Relaxed structures: Au3In2

Biaxial strain was applied to Au3In2 in the (0001) plane. Positive strain is tensile. The atoms and the rest of the lattice relaxed, so that the only stress is the imposed one.

Au3In2 (P-3m1), -2.4% biaxial strain in the (0001) plane, relaxed in PBE (VASP):
{"group": "P-3m1", "cell": {"a": 4.583, "c": 5.935}, "sites": [["Au", "1a", 0, 0, 0], ["Au", "2d", "1/3", "2/3", 0.1925], ["In", "2d", "1/3", "2/3", 0.6731]]}

Au3In2 (P-3m1), -1.2% biaxial strain in the (0001) plane, relaxed in PBE (VASP):
{"group": "P-3m1", "cell": {"a": 4.639, "c": 5.82}, "sites": [["Au", "1a", 0, 0, 0], ["Au", "2d", "1/3", "2/3", 0.191], ["In", "2d", "1/3", "2/3", 0.6761]]}

Au3In2 (P-3m1), +1.2% biaxial strain in the (0001) plane, relaxed in PBE (VASP):
{"group": "P-3m1", "cell": {"a": 4.752, "c": 5.715}, "sites": [["Au", "1a", 0, 0, 0], ["Au", "2d", "1/3", "2/3", 0.1919], ["In", "2d", "1/3", "2/3", 0.682]]}

Au3In2 (P-3m1), +2.4% biaxial strain in the (0001) plane, relaxed in PBE (VASP):
{"group": "P-3m1", "cell": {"a": 4.808, "c": 5.671}, "sites": [["Au", "1a", 0, 0, 0], ["Au", "2d", "1/3", "2/3", 0.1922], ["In", "2d", "1/3", "2/3", 0.6841]]}

Au3In2 (P-3m1), +2.4% biaxial strain in the (0001) plane, other dimensions held, relaxed in PBE (VASP):
{"group": "P-3m1", "cell": {"a": 4.808, "c": 5.761}, "sites": [["Au", "1a", 0, 0, 0], ["Au", "2d", "1/3", "2/3", 0.1956], ["In", "2d", "1/3", "2/3", 0.6865]]}
